Relaxed structures: Y2InGaO6

Shear strain was applied to Y2InGaO6 between [11-20] and [0001]. The strain is the decrease of the right angle between them, in hundredths of a radian. Indices refer to the conventional cell of the ordered crystal (P-6m2). Only the atoms relaxed in the strained cells.

Y2InGaO6 (P-6m2), +1.2% shear strain between [11-20] and [0001], relaxed in PBE (VASP):
{"group": "C2", "cell": {"a": 3.628, "b": 6.284, "c": 11.975, "beta": 90.69}, "sites": [["Ga", "2b", 0, 0.6667, 0.5], ["In", "2a", 0, 0.3334, 0], ["O", "2a", 0, 0, 0], ["O", "2b", 0, 0, 0.5], ["O", "4c", 0.0005, 0.6667, 0.6571], ["O", "4c", 0.004, 0.3333, 0.8202], ["Y", "4c", 0.0024, 0, 0.7366]]}

Y2InGaO6 (P-6m2), +2.4% shear strain between [11-20] and [0001], relaxed in PBE (VASP):
{"group": "C2", "cell": {"a": 3.628, "b": 6.284, "c": 11.976, "beta": 91.38}, "sites": [["Ga", "2b", 0, 0.6667, 0.5], ["In", "2a", 0, 0.3335, 0], ["O", "2a", 0, 0.0002, 0], ["O", "2b", 0, 0.9999, 0.5], ["O", "4c", 0.0008, 0.6667, 0.6571], ["O", "4c", 0.0075, 0.3333, 0.8202], ["Y", "4c", 0.0046, 0, 0.7366]]}

Y2InGaO6 (P-6m2), +3.6% shear strain between [11-20] and [0001], relaxed in PBE (VASP):
{"group": "C2", "cell": {"a": 3.628, "b": 6.284, "c": 11.977, "beta": 92.06}, "sites": [["Ga", "2b", 0, 0.6667, 0.5], ["In", "2a", 0, 0.3337, 0], ["O", "2a", 0, 0.0005, 0], ["O", "2b", 0, 0.9997, 0.5], ["O", "4c", 0.0012, 0.6666, 0.6571], ["O", "4c", 0.0112, 0.3331, 0.8202], ["Y", "4c", 0.0068, 0, 0.7366]]}
